Relaxed structures: TaS2

One point defect at a time was put into a sheet of strained TaS2: S vacancy; Ta vacancy. The perfect cell has 36 atoms. Its lattice was held, and the atoms relaxed.

A neutral S vacancy in a sheet of TaS2, under +4% of biaxial strain in its plane, 36-atom cell, spin-polarized, relaxed in PBE (VASP):
35
Lattice="-10.4236 -6.0181 0 10.4236 -6.0181 0 0 0 16.1324" pbc="T T F"
S -3.495 -9.985 6.545
S 0.02 -9.985 6.545
S -8.637 -7.026 6.545
S 5.163 -7.026 6.545
S -3.503 -4.052 6.545
S 0.029 -4.052 6.545
S -1.737 -7.083 6.574
S -5.212 -7.021 6.602
S 1.737 -7.021 6.602
S -6.896 -3.981 6.574
S 3.421 -3.981 6.574
Ta -1.737 -9.039 8.109
Ta 1.803 -9.036 8.109
Ta -3.434 -6.071 8.109
Ta -0.04 -6.071 8.109
Ta -6.923 -5.957 8.109
Ta 3.449 -5.957 8.109
Ta -10.056 -5.806 8.109
Ta 6.582 -5.806 8.109
Ta -1.737 -3.433 8.109
Ta -5.201 -3.003 8.109
Ta 1.727 -3.003 8.109
Ta 5.146 -3.018 8.109
S -1.737 -1.003 8.122
S -1.737 -7.083 9.645
S -5.212 -7.021 9.617
S 1.737 -7.021 9.617
S -6.896 -3.981 9.645
S 3.421 -3.981 9.645
S -3.495 -9.985 9.673
S 0.021 -9.985 9.673
S -8.637 -7.026 9.673
S 5.162 -7.026 9.673
S -3.503 -4.053 9.673
S 0.029 -4.053 9.673
